Relaxed structures: Ba3NiO4

In Ba3NiO4, one Ni atom in 4 was replaced by Al or Cu. All runs used one cell of 32 atoms, in which the atoms and the lattice relaxed.

Al substituting for Ni in Ba3NiO4 (R-3c), 1 in 4, spin-polarized, relaxed in r2SCAN:
{"group": "R32", "cell": {"a": 7.847, "c": 33.243}, "sites": [["Al", "3a", 0, 0, 0], ["Ba", "9d", 0, 0.5758, 0], ["Ba", "9e", 0, 0.5891, 0.5], ["Ba", "18f", 0.0066, 0.4155, 0.2475], ["Ni", "3b", 0, 0, 0.5], ["Ni", "6c", 0, 0, 0.2486], ["O", "6c", 0, 0, 0.1223], ["O", "6c", 0, 0, 0.373], ["O", "9d", 0, 0.2164, 0], ["O", "9e", 0, 0.2384, 0.5], ["O", "18f", 0.0037, 0.7667, 0.7486]]}

Al substituting for Ni in Ba3NiO4 (R-3c), 1 in 4, spin-polarized, relaxed in PBEsol:
{"group": "R32", "cell": {"a": 7.759, "c": 32.897}, "sites": [["Al", "3a", 0, 0, 0], ["Ba", "9d", 0, 0.5757, 0], ["Ba", "9e", 0, 0.5888, 0.5], ["Ba", "18f", 0.0072, 0.4149, 0.2474], ["Ni", "3b", 0, 0, 0.5], ["Ni", "6c", 0, 0, 0.2507], ["O", "6c", 0, 0, 0.1224], ["O", "6c", 0, 0, 0.3736], ["O", "9d", 0, 0.2198, 0], ["O", "9e", 0, 0.2393, 0.5], ["O", "18f", 0.003, 0.765, 0.7491]]}

Al substituting for Ni in Ba3NiO4 (R-3c), 1 in 4, spin-polarized, relaxed in r2SCAN+rVV10:
{"group": "R32", "cell": {"a": 7.817, "c": 32.977}, "sites": [["Al", "3a", 0, 0, 0], ["Ba", "9d", 0, 0.5757, 0], ["Ba", "9e", 0, 0.5889, 0.5], ["Ba", "18f", 0.0069, 0.4158, 0.2475], ["Ni", "3b", 0, 0, 0.5], ["Ni", "6c", 0, 0, 0.2486], ["O", "6c", 0, 0, 0.1222], ["O", "6c", 0, 0, 0.3732], ["O", "9d", 0, 0.2171, 0], ["O", "9e", 0, 0.2388, 0.5], ["O", "18f", 0.0042, 0.7666, 0.7486]]}

Cu substituting for Ni in Ba3NiO4 (R-3c), 1 in 4, spin-polarized, relaxed in r2SCAN:
{"group": "R32", "cell": {"a": 7.835, "c": 33.318}, "sites": [["Ba", "9d", 0, 0.5878, 0], ["Ba", "9e", 0, 0.5838, 0.5], ["Ba", "18f", 0.0022, 0.4162, 0.2497], ["Cu", "3a", 0, 0, 0], ["Ni", "3b", 0, 0, 0.5], ["Ni", "6c", 0, 0, 0.2523], ["O", "6c", 0, 0, 0.125], ["O", "6c", 0, 0, 0.3757], ["O", "9d", 0, 0.2376, 0], ["O", "9e", 0, 0.2317, 0.5], ["O", "18f", 0.0007, 0.7682, 0.2493]]}

Cu substituting for Ni in Ba3NiO4 (R-3c), 1 in 4, spin-polarized, relaxed in PBEsol:
{"group": "R32", "cell": {"a": 7.749, "c": 32.93}, "sites": [["Ba", "9d", 0, 0.5898, 0], ["Ba", "9e", 0, 0.5843, 0.5], ["Ba", "18f", 0.0016, 0.4154, 0.2504], ["Cu", "3a", 0, 0, 0], ["Ni", "3b", 0, 0, 0.5], ["Ni", "6c", 0, 0, 0.2497], ["O", "6c", 0, 0, 0.1248], ["O", "6c", 0, 0, 0.3767], ["O", "9d", 0, 0.2422, 0], ["O", "9e", 0, 0.2332, 0.5], ["O", "18f", 0.0002, 0.7672, 0.2496]]}

Cu substituting for Ni in Ba3NiO4 (R-3c), 1 in 4, spin-polarized, relaxed in r2SCAN+rVV10:
{"group": "R32", "cell": {"a": 7.805, "c": 33.043}, "sites": [["Ba", "9d", 0, 0.5878, 0], ["Ba", "9e", 0, 0.5837, 0.5], ["Ba", "18f", 0.0021, 0.4162, 0.2498], ["Cu", "3a", 0, 0, 0], ["Ni", "3b", 0, 0, 0.5], ["Ni", "6c", 0, 0, 0.2523], ["O", "6c", 0, 0, 0.1251], ["O", "6c", 0, 0, 0.3756], ["O", "9d", 0, 0.2381, 0], ["O", "9e", 0, 0.2321, 0.5], ["O", "18f", 0.0008, 0.7676, 0.2493]]}
